Relaxed structures: Li3PrSb2

Films of Li3PrSb2 with (10-10) faces were cut to different thicknesses. Each has the bulk's composition, and bare surfaces. The in-plane lattice was held at the bulk's, and all atoms relaxed.

Li3PrSb2 (P-3m1), spin-polarized, relaxed in r2SCAN:
{"group": "P-3m1", "cell": {"a": 4.604, "c": 7.439}, "sites": [["Li", "1a", 0, 0, 0], ["Li", "2d", "1/3", "2/3", 0.8587], ["Pr", "1b", 0, 0, 0.5], ["Sb", "2d", "1/3", "2/3", 0.2432]]}

The (10-10) surface of Li3PrSb2 (P-3m1), 3.9 Å film, spin-polarized, relaxed in PBEsol:
6
Lattice="4.5464 0 0 0 7.2375 0 0 0 15.6249" pbc="T T F"
Li 0 6.414 6.197
Sb 0 1.74 6.897
Li 2.273 0 7.812
Pr 2.273 3.619 7.812
Sb 0 5.498 8.728
Li 0 0.824 9.428

The (10-10) surface of Li3PrSb2 (P-3m1), 7.9 Å film, spin-polarized, relaxed in PBEsol:
12
Lattice="4.5464 0 0 0 7.2375 0 0 0 19.5622" pbc="T T F"
Li 0 6.361 6.276
Sb 0 1.742 6.67
Li 2.273 0.223 7.813
Pr 2.273 3.429 7.971
Sb 0 5.481 8.871
Li 0 1.042 9.291
Li 2.273 6.195 10.271
Sb 2.273 1.757 10.691
Pr 0 3.808 11.592
Li 0 7.015 11.749
Sb 2.273 5.496 12.892
Li 2.273 0.876 13.286

The (10-10) surface of Li3PrSb2 (P-3m1), 7.9 Å film, spin-polarized, relaxed in r2SCAN:
12
Lattice="4.6048 0 0 0 7.4381 0 0 0 19.5622" pbc="T T F"
Li 0 6.647 6.337
Sb 0 1.821 6.648
Li 2.302 0.313 7.836
Pr 2.302 3.546 7.924
Sb 0 5.646 8.878
Li 0 1.058 9.277
Li 2.302 6.38 10.285
Sb 2.302 1.792 10.685
Pr 0 3.892 11.638
Li 0 7.125 11.727
Sb 2.302 5.617 12.914
Li 2.302 0.791 13.225
